Relaxed structures: Zn2Sn2P3As

Biaxial strain was applied to Zn2Sn2P3As in the (010) plane. Positive strain is tensile. Indices refer to the conventional cell of the ordered crystal (C2). On the tetragonal axes of the simpler crystal in which P and As aren't told apart, (010) is of the type {100}. The atoms and the rest of the lattice relaxed, so that the only stress is the imposed one.

Zn2Sn2P3As (C2), -1% biaxial strain in the (010) plane, relaxed in PBEsol (GPAW):
{"group": "C2", "cell": {"a": 12.597, "b": 5.725, "c": 5.624, "beta": 116.51}, "sites": [["As", "2b", 0, 0.6542, 0.5], ["P", "2a", 0, 0.1002, 0], ["P", "4c", 0.25, 0.6226, 0.2277], ["Sn", "4c", 0.1258, 0.3689, 0.3727], ["Zn", "4c", 0.1294, 0.8813, 0.89]]}

Zn2Sn2P3As (C2), +1% biaxial strain in the (010) plane, relaxed in PBEsol (GPAW):
{"group": "C2", "cell": {"a": 12.852, "b": 5.609, "c": 5.737, "beta": 116.51}, "sites": [["As", "2b", 0, 0.6564, 0.5], ["P", "2a", 0, 0.0982, 0], ["P", "4c", 0.2498, 0.1225, 0.7699], ["Sn", "4c", 0.1254, 0.369, 0.372], ["Zn", "4c", 0.1298, 0.8812, 0.8903]]}

Zn2Sn2P3As (C2), +2% biaxial strain in the (010) plane, relaxed in PBEsol (GPAW):
{"group": "C2", "cell": {"a": 12.979, "b": 5.549, "c": 5.794, "beta": 116.51}, "sites": [["As", "2b", 0, 0.6576, 0.5], ["P", "2a", 0, 0.0971, 0], ["P", "4c", 0.2497, 0.1224, 0.7687], ["Sn", "4c", 0.1252, 0.369, 0.3718], ["Zn", "4c", 0.13, 0.8812, 0.8905]]}

Zn2Sn2P3As (C2), +2% biaxial strain in the (010) plane, other dimensions held, relaxed in PBEsol (GPAW):
{"group": "C2", "cell": {"a": 12.979, "b": 5.667, "c": 5.794, "beta": 116.51}, "sites": [["As", "2b", 0, 0.6548, 0.5], ["P", "2a", 0, 0.0993, 0], ["P", "4c", 0.2498, 0.1227, 0.769], ["Sn", "4c", 0.1255, 0.369, 0.372], ["Zn", "4c", 0.1297, 0.8813, 0.89]]}
